Relaxed structures: CsI2

In CsI2, every Cs atom was replaced by Na, K or Rb. Each began in the structure of CsI2, and the atoms and the lattice relaxed within its symmetry.

CsI2 (C2/m), relaxed in vdW-DF2 (VASP):
{"group": "C2/m", "cell": {"a": 7.4, "b": 7.398, "c": 13.147, "beta": 106.24}, "sites": [["Cs", "4i", 0.1457, 0, 0.2871], ["I", "4i", 0.0609, 0.5, 0.12], ["I", "4i", 0.1972, 0.5, 0.39]]}

NaI2 (C2/m), relaxed in PBEsol (our DFT code):
{"group": "C2/m", "cell": {"a": 6.451, "b": 6.348, "c": 11.225, "beta": 95.93}, "sites": [["I", "4i", 0.0981, 0.5, 0.8951], ["I", "4i", 0.2067, 0, 0.3656], ["Na", "4i", 0.2147, 0.5, 0.3421]]}

NaI2 (C2/m), relaxed in LDA (GPAW):
{"group": "C2/m", "cell": {"a": 6.288, "b": 6.184, "c": 11.044, "beta": 96.83}, "sites": [["I", "4i", 0.1036, 0.5, 0.8953], ["I", "4i", 0.2019, 0, 0.3664], ["Na", "4i", 0.2095, 0.5, 0.3418]]}

NaI2 (C2/m), relaxed in vdW-DF2 (VASP):
{"group": "C2/m", "cell": {"a": 6.55, "b": 6.591, "c": 11.708, "beta": 99.94}, "sites": [["I", "4i", 0.1021, 0.5, 0.9004], ["I", "4i", 0.1944, 0, 0.3611], ["Na", "4i", 0.202, 0.5, 0.3512]]}

NaI2 (C2/m), relaxed in r2SCAN (our DFT code):
{"group": "C2/m", "cell": {"a": 6.454, "b": 6.46, "c": 11.484, "beta": 97.93}, "sites": [["I", "4i", 0.096, 0.5, 0.8994], ["I", "4i", 0.2038, 0, 0.3621], ["Na", "4i", 0.2082, 0.5, 0.3511]]}

NaI2 (C2/m), relaxed in HSE06 (VASP):
{"group": "C2/m", "cell": {"a": 6.497, "b": 6.495, "c": 11.512, "beta": 97.2}, "sites": [["I", "4i", 0.0921, 0.5, 0.8998], ["I", "4i", 0.2091, 0, 0.3615], ["Na", "4i", 0.2144, 0.5, 0.3533]]}

KI2 (C2/m), relaxed in PBEsol (our DFT code):
{"group": "C2/m", "cell": {"a": 6.972, "b": 6.785, "c": 11.763, "beta": 93.55}, "sites": [["I", "4i", 0.0873, 0.5, 0.1117], ["I", "4i", 0.2386, 0, 0.6238], ["K", "4i", 0.2441, 0, 0.318]]}

KI2 (C2/m), relaxed in LDA (GPAW):
{"group": "C2/m", "cell": {"a": 6.57, "b": 6.412, "c": 11.743, "beta": 97.18}, "sites": [["I", "4i", 0.0832, 0.5, 0.1185], ["I", "4i", 0.2392, 0.5, 0.3886], ["K", "4i", 0.2086, 0, 0.3]]}

KI2 (C2/m), relaxed in vdW-DF2 (VASP):
{"group": "C2/m", "cell": {"a": 7.151, "b": 6.987, "c": 12.158, "beta": 92.04}, "sites": [["I", "4i", 0.097, 0.5, 0.8963], ["I", "4i", 0.2291, 0, 0.3693], ["K", "4i", 0.2384, 0.5, 0.329]]}

KI2 (C2/m), relaxed in r2SCAN (our DFT code):
{"group": "C2/m", "cell": {"a": 7.075, "b": 6.934, "c": 11.956, "beta": 90.43}, "sites": [["I", "4i", 0.0871, 0.5, 0.1059], ["I", "4i", 0.2389, 0, 0.6303], ["K", "4i", 0.2481, 0.5, 0.6719]]}

KI2 (C2/m), relaxed in HSE06 (VASP):
{"group": "C2/m", "cell": {"a": 7.154, "b": 7.063, "c": 12.014, "beta": 90.47}, "sites": [["I", "4i", 0.0841, 0.5, 0.8974], ["I", "4i", 0.2376, 0, 0.3628], ["K", "4i", 0.2437, 0.5, 0.3362]]}

RbI2 (C2/m), relaxed in PBEsol (our DFT code):
{"group": "C2/m", "cell": {"a": 6.899, "b": 6.894, "c": 12.474, "beta": 105.39}, "sites": [["I", "4i", 0.0614, 0.5, 0.1194], ["I", "4i", 0.1985, 0.5, 0.3878], ["Rb", "4i", 0.1528, 0, 0.2944]]}

RbI2 (C2/m), relaxed in LDA (GPAW):
{"group": "C2/m", "cell": {"a": 6.626, "b": 6.622, "c": 12.211, "beta": 105.37}, "sites": [["I", "4i", 0.0628, 0.5, 0.1227], ["I", "4i", 0.2009, 0.5, 0.3939], ["Rb", "4i", 0.1474, 0, 0.2866]]}

RbI2 (C2/m), relaxed in vdW-DF2 (VASP):
{"group": "C2/m", "cell": {"a": 7.03, "b": 7.025, "c": 13.06, "beta": 104.58}, "sites": [["I", "4i", 0.0628, 0.5, 0.1194], ["I", "4i", 0.2005, 0.5, 0.3891], ["Rb", "4i", 0.1531, 0, 0.291]]}

RbI2 (C2/m), relaxed in r2SCAN (our DFT code):
{"group": "C2/m", "cell": {"a": 7.037, "b": 7.031, "c": 12.688, "beta": 104.52}, "sites": [["I", "4i", 0.0611, 0.5, 0.1167], ["I", "4i", 0.1989, 0.5, 0.3853], ["Rb", "4i", 0.1585, 0, 0.2988]]}

RbI2 (C2/m), held on the lattice of CsI2, relaxed in PBEsol (our DFT code):
{"group": "C2/m", "cell": {"a": 7.207, "b": 7.204, "c": 12.54, "beta": 106.63}, "sites": [["I", "4i", 0.0597, 0.5, 0.1185], ["I", "4i", 0.1955, 0.5, 0.3869], ["Rb", "4i", 0.1553, 0, 0.3066]]}

RbI2 (C2/m), held on the lattice of CsI2, relaxed in LDA (GPAW):
{"group": "C2/m", "cell": {"a": 6.957, "b": 6.955, "c": 12.254, "beta": 106.49}, "sites": [["I", "4i", 0.0614, 0.5, 0.122], ["I", "4i", 0.1988, 0.5, 0.3929], ["Rb", "4i", 0.1513, 0, 0.2985]]}

RbI2 (C2/m), held on the lattice of CsI2, relaxed in vdW-DF2 (VASP):
{"group": "C2/m", "cell": {"a": 7.398, "b": 7.397, "c": 13.151, "beta": 106.25}, "sites": [["I", "4i", 0.0593, 0.5, 0.1182], ["I", "4i", 0.1955, 0.5, 0.388], ["Rb", "4i", 0.1551, 0, 0.3071]]}

RbI2 (C2/m), held on the lattice of CsI2, relaxed in r2SCAN (our DFT code):
{"group": "C2/m", "cell": {"a": 7.375, "b": 7.373, "c": 12.833, "beta": 106.57}, "sites": [["I", "4i", 0.0581, 0.5, 0.1156], ["I", "4i", 0.1934, 0.5, 0.3842], ["Rb", "4i", 0.1576, 0, 0.3125]]}

RbI2 (C2/m), held on the lattice of CsI2, relaxed in HSE06 (VASP):
{"group": "C2/m", "cell": {"a": 7.551, "b": 7.551, "c": 13.055, "beta": 106.67}, "sites": [["I", "4i", 0.0557, 0.5, 0.1106], ["I", "4i", 0.1902, 0.5, 0.3766], ["Rb", "4i", 0.1663, 0, 0.3282]]}
